Crystal record: PdAuAgSn (I-4m2)

PdAuAgSn was built from PdAuAgIn (I-4m2) by replacing In by Sn.

r2SCAN: meta-GGA DFT (our DFT code), gave the structure
HSE06: hybrid DFT (our DFT code), relaxed for itself
PBEsol: plane-wave DFT (our DFT code), relaxed for itself
LDA: plane-wave DFT (VASP), relaxed for itself

Computing times, on virtual CPUs of a shared AMD EPYC server
Method | k-points | One run
r2SCAN (our DFT code) | 12×12×12 | 1.9 min on 1 CPU
r2SCAN (GPAW) | 12×12×12 | not given
PBEsol (our DFT code) | 12×12×12 | 72 s on 1 CPU
LDA (VASP) | 12×12×12 | not given
MS2 (VASP) | 12×12×12 | not given
HSE06 (our DFT code) | 10×10×10 | 2.1 min on 8 CPUs
One run is the wall time to compute the 4-atom cell from scratch, at fixed geometry with those k-points, plus any analysis of its bands, orbitals and charges, which differs between methods.

A machine-learned potential finds that this structure, once disturbed, distorts and gains at least 9 meV per atom. The Fermi velocity is from interpolated bands, which at times puts it 10 to 20% too low. HSE06 tends to make a metal's bands too wide and its moments too large, so a GGA is often nearer to measurement. The density of states is a broadened average over interpolated bands, and can be 20% or more from the value at the Fermi level itself.

Property | r2SCAN | HSE06 | PBEsol | LDA
Formation energy (eV/atom) | −0.191 | −0.289 | −0.231 | −0.222
Volume per atom (Å³) | 17.77 | 17.78 | 17.30 | 16.85
Density of states at E_F (states/eV per atom) | 0.34 | 0.28 | 0.37 | 0.37
Highest phonon at Γ (cm⁻¹) | 145 | n/a | 157 | n/a
Mean Fermi velocity (10⁵ m/s) | 10.0 | 12.0 | 9.2 | 9.4

It has no band gap in r2SCAN. It has none in HSE06 either.

At 0 K, r2SCAN finds no imaginary vibration at the zone centre, though PBEsol finds almost no stiffness against one strain. The machine-learned potential PET-OMat-S relaxes the crystal into a higher symmetry, or very nearly so.

The crystal is tetragonal (I-4m2). Its primitive cell in POSCAR format:
PdAuAgSn
1.0
-2.2297 2.2297 3.5741
2.2297 -2.2297 3.5741
2.2297 2.2297 -3.5741
Pd Ag Sn Au
1 1 1 1
Direct
0 0 0
0.25 0.75 0.5
0.75 0.25 0.5
0.5 0.5 0